Relaxed structures: BiRuO3

A uniaxial stress strained BiRuO3 along [0001]. Positive strain is tensile. Indices refer to the conventional cell of the ordered crystal (R3c). The atoms and the rest of the lattice relaxed, so that the only stress is the imposed one.

BiRuO3 (R3c), -1.5% uniaxial strain along [0001], relaxed in PBE (VASP):
{"group": "R3c", "cell": {"a": 5.815, "c": 12.55}, "sites": [["Bi", "6a", 0, 0, 0.4768], ["O", "18b", 0.0888, 0.3648, 0.2911], ["Ru", "6a", 0, 0, 0.2268]]}

BiRuO3 (R3c), -0.75% uniaxial strain along [0001], relaxed in PBE (VASP):
{"group": "R3c", "cell": {"a": 5.805, "c": 12.645}, "sites": [["Bi", "6a", 0, 0, 0.4779], ["O", "18b", 0.0891, 0.3646, 0.2909], ["Ru", "6a", 0, 0, 0.2263]]}

BiRuO3 (R3c), +0.75% uniaxial strain along [0001], relaxed in PBE (VASP):
{"group": "R3c", "cell": {"a": 5.786, "c": 12.836}, "sites": [["Bi", "6a", 0, 0, 0.4804], ["O", "18b", 0.0897, 0.3641, 0.2905], ["Ru", "6a", 0, 0, 0.2251]]}

BiRuO3 (R3c), +1.5% uniaxial strain along [0001], relaxed in PBE (VASP):
{"group": "R3c", "cell": {"a": 5.777, "c": 12.932}, "sites": [["Bi", "6a", 0, 0, 0.4818], ["O", "18b", 0.0898, 0.3637, 0.2903], ["Ru", "6a", 0, 0, 0.2244]]}

BiRuO3 (R3c), +1.5% uniaxial strain along [0001], other dimensions held, relaxed in PBE (VASP):
{"group": "R3c", "cell": {"a": 5.795, "c": 12.932}, "sites": [["Bi", "6a", 0, 0, 0.4822], ["O", "18b", 0.0896, 0.3635, 0.2902], ["Ru", "6a", 0, 0, 0.2243]]}
